Relaxed structures: Au4CuGa

Films of Au4CuGa with (010) faces were cut to different thicknesses. Each has the bulk's composition, and bare surfaces. Indices refer to the conventional cell of the ordered crystal (Cmmm). On the tetragonal axes of the simpler crystal in which Cu and Ga aren't told apart, (010) is of the type {001}. The in-plane lattice was held at the bulk's, and all atoms relaxed.

Au4CuGa (Cmmm), relaxed in r2SCAN:
{"group": "Cmmm", "cell": {"a": 4.202, "b": 10.936, "c": 4.208}, "sites": [["Au", "4i", 0, 0.3449, 0], ["Au", "4j", 0, 0.1539, 0.5], ["Cu", "2a", 0, 0, 0], ["Ga", "2c", 0, 0.5, 0.5]]}

Au4CuGa (Cmmm), relaxed in PBEsol:
{"group": "Cmmm", "cell": {"a": 4.166, "b": 10.858, "c": 4.173}, "sites": [["Au", "4i", 0, 0.3439, 0], ["Au", "4j", 0, 0.1548, 0.5], ["Cu", "2a", 0, 0, 0], ["Ga", "2c", 0, 0.5, 0.5]]}

Au4CuGa (Cmmm), relaxed in r2SCAN+D3(BJ)-ATM:
{"group": "Cmmm", "cell": {"a": 4.211, "b": 10.782, "c": 4.22}, "sites": [["Au", "4i", 0, 0.3452, 0], ["Au", "4j", 0, 0.1541, 0.5], ["Cu", "2a", 0, 0, 0], ["Ga", "2c", 0, 0.5, 0.5]]}

The (010) surface of Au4CuGa (Cmmm), 5.4 Å film, relaxed in r2SCAN:
6
Lattice="4.2045 0 0 0 4.1999 0 0 0 16.3912" pbc="T T F"
Au 0 0 6.565
Au 2.102 2.1 6.565
Ga 2.102 0 8.196
Cu 0 2.1 8.196
Au 0 0 9.826
Au 2.102 2.1 9.826

The (010) surface of Au4CuGa (Cmmm), 5.4 Å film, relaxed in PBEsol:
6
Lattice="4.1724 0 0 0 4.1662 0 0 0 16.3912" pbc="T T F"
Au 0 0 6.564
Au 2.086 2.083 6.564
Ga 2.086 0 8.196
Cu 0 2.083 8.196
Au 0 0 9.827
Au 2.086 2.083 9.828

The (010) surface of Au4CuGa (Cmmm), 5.4 Å film, relaxed in r2SCAN+D3(BJ)-ATM:
6
Lattice="4.2187 0 0 0 4.2102 0 0 0 16.3912" pbc="T T F"
Au 0 0 6.58
Au 2.109 2.105 6.579
Ga 2.109 0 8.196
Cu 0 2.105 8.196
Au 0 0 9.812
Au 2.109 2.105 9.812

The (010) surface of Au4CuGa (Cmmm), 10.9 Å film, relaxed in r2SCAN:
12
Lattice="4.2045 0 0 0 4.1999 0 0 0 21.8221" pbc="T T F"
Au 0 0 6.505
Au 2.102 2.1 6.504
Ga 2.102 0 8.138
Cu 0 2.1 8.146
Au 2.102 2.1 9.839
Au 0 0 9.87
Au 2.102 0 11.983
Au 0 2.1 11.952
Cu 0 0 13.676
Ga 2.102 2.1 13.684
Au 2.102 0 15.318
Au 0 2.1 15.317

The (010) surface of Au4CuGa (Cmmm), 10.9 Å film, relaxed in PBEsol:
12
Lattice="4.1724 0 0 0 4.1662 0 0 0 21.8221" pbc="T T F"
Au 0 0 6.538
Au 2.086 2.083 6.536
Ga 2.086 0 8.17
Cu 0 2.083 8.178
Au 0 0 9.891
Au 2.086 2.083 9.862
Au 0 2.083 11.931
Au 2.086 0 11.96
Cu 0 0 13.644
Ga 2.086 2.083 13.653
Au 2.086 0 15.286
Au 0 2.083 15.284

The (010) surface of Au4CuGa (Cmmm), 10.9 Å film, relaxed in r2SCAN+D3(BJ)-ATM:
12
Lattice="4.2187 0 0 0 4.2102 0 0 0 21.8221" pbc="T T F"
Au 0 0 6.556
Au 2.109 2.105 6.555
Ga 2.109 0 8.169
Cu 0 2.105 8.181
Au 0 0 9.884
Au 2.109 2.105 9.855
Au 0 2.105 11.938
Au 2.109 0 11.967
Cu 0 0 13.641
Ga 2.109 2.105 13.653
Au 2.109 0 15.267
Au 0 2.105 15.266

The (010) surface of Au4CuGa (Cmmm), 16.3 Å film, relaxed in r2SCAN:
18
Lattice="4.2045 0 0 0 4.1999 0 0 0 27.253" pbc="T T F"
Au 0 0 6.513
Au 2.102 2.1 6.51
Ga 2.102 0 8.114
Cu 0 2.1 8.141
Au 2.102 2.1 9.824
Au 0 0 9.86
Au 2.102 0 11.938
Au 0 2.1 11.913
Cu 0 0 13.626
Ga 2.102 2.1 13.626
Au 2.102 0 15.315
Au 0 2.1 15.34
Au 0 0 17.393
Au 2.102 2.1 17.429
Ga 2.102 0 19.139
Cu 0 2.1 19.112
Au 0 0 20.74
Au 2.102 2.1 20.743

The (010) surface of Au4CuGa (Cmmm), 16.3 Å film, relaxed in PBEsol:
18
Lattice="4.1724 0 0 0 4.1662 0 0 0 27.253" pbc="T T F"
Au 0 0 6.552
Au 2.086 2.083 6.55
Ga 2.086 0 8.157
Cu 0 2.083 8.183
Au 0 0 9.895
Au 2.086 2.083 9.86
Au 2.086 0 11.937
Au 0 2.083 11.916
Cu 0 0 13.626
Ga 2.086 2.083 13.626
Au 2.086 0 15.316
Au 0 2.083 15.337
Au 0 0 17.358
Au 2.086 2.083 17.393
Ga 2.086 0 19.096
Cu 0 2.083 19.07
Au 0 0 20.701
Au 2.086 2.083 20.703

The (010) surface of Au4CuGa (Cmmm), 16.3 Å film, relaxed in r2SCAN+D3(BJ)-ATM:
18
Lattice="4.2187 0 0 0 4.2102 0 0 0 27.253" pbc="T T F"
Au 0 0 6.608
Au 2.109 2.105 6.606
Ga 2.109 0 8.191
Cu 0 2.105 8.22
Au 0 0 9.917
Au 2.109 2.105 9.883
Au 0 2.105 11.945
Au 2.109 0 11.966
Cu 0 0 13.626
Ga 2.109 2.105 13.626
Au 2.109 0 15.287
Au 0 2.105 15.308
Au 0 0 17.336
Au 2.109 2.105 17.37
Cu 0 2.105 19.033
Ga 2.109 0 19.062
Au 0 0 20.645
Au 2.109 2.105 20.647

The (010) surface of Au4CuGa (Cmmm), 21.7 Å film, relaxed in r2SCAN:
24
Lattice="4.2045 0 0 0 4.1999 0 0 0 32.6839" pbc="T T F"
Au 0 0 6.476
Au 2.102 2.1 6.469
Ga 2.102 0 8.084
Cu 0 2.1 8.105
Au 0 0 9.817
Au 2.102 2.1 9.79
Au 2.102 0 11.913
Au 0 2.1 11.895
Cu 0 0 13.602
Ga 2.102 2.1 13.589
Au 2.102 0 15.283
Au 0 2.1 15.316
Au 0 0 17.368
Au 2.102 2.1 17.401
Ga 2.102 0 19.095
Cu 0 2.1 19.082
Au 0 0 20.789
Au 2.102 2.1 20.771
Au 2.102 0 22.893
Au 0 2.1 22.866
Cu 0 0 24.578
Ga 2.102 2.1 24.6
Au 2.102 0 26.214
Au 0 2.1 26.208

The (010) surface of Au4CuGa (Cmmm), 21.7 Å film, relaxed in PBEsol:
24
Lattice="4.1724 0 0 0 4.1662 0 0 0 32.6839" pbc="T T F"
Au 0 0 6.543
Au 2.086 2.083 6.539
Ga 2.086 0 8.154
Cu 0 2.083 8.173
Au 0 0 9.88
Au 2.086 2.083 9.854
Au 2.086 0 11.936
Au 0 2.083 11.921
Cu 0 0 13.622
Ga 2.086 2.083 13.611
Au 2.086 0 15.301
Au 0 2.083 15.332
Au 0 0 17.352
Au 2.086 2.083 17.383
Ga 2.086 0 19.073
Cu 0 2.083 19.062
Au 2.086 2.083 20.748
Au 0 0 20.763
Au 2.086 0 22.83
Au 0 2.083 22.804
Cu 0 0 24.51
Ga 2.086 2.083 24.53
Au 2.086 0 26.145
Au 0 2.083 26.141

The (010) surface of Au4CuGa (Cmmm), 21.7 Å film, relaxed in r2SCAN+D3(BJ)-ATM:
24
Lattice="4.2187 0 0 0 4.2102 0 0 0 32.6839" pbc="T T F"
Au 0 0 6.593
Au 2.109 2.105 6.586
Ga 2.109 0 8.183
Cu 0 2.105 8.208
Au 0 0 9.9
Au 2.109 2.105 9.876
Au 2.109 0 11.969
Au 0 2.105 11.953
Cu 0 0 13.638
Ga 2.109 2.105 13.627
Au 2.109 0 15.3
Au 0 2.105 15.327
Au 0 0 17.357
Au 2.109 2.105 17.384
Cu 0 2.105 19.046
Ga 2.109 0 19.057
Au 0 0 20.731
Au 2.109 2.105 20.715
Au 2.109 0 22.808
Au 0 2.105 22.784
Cu 0 0 24.476
Ga 2.109 2.105 24.501
Au 2.109 0 26.098
Au 0 2.105 26.091
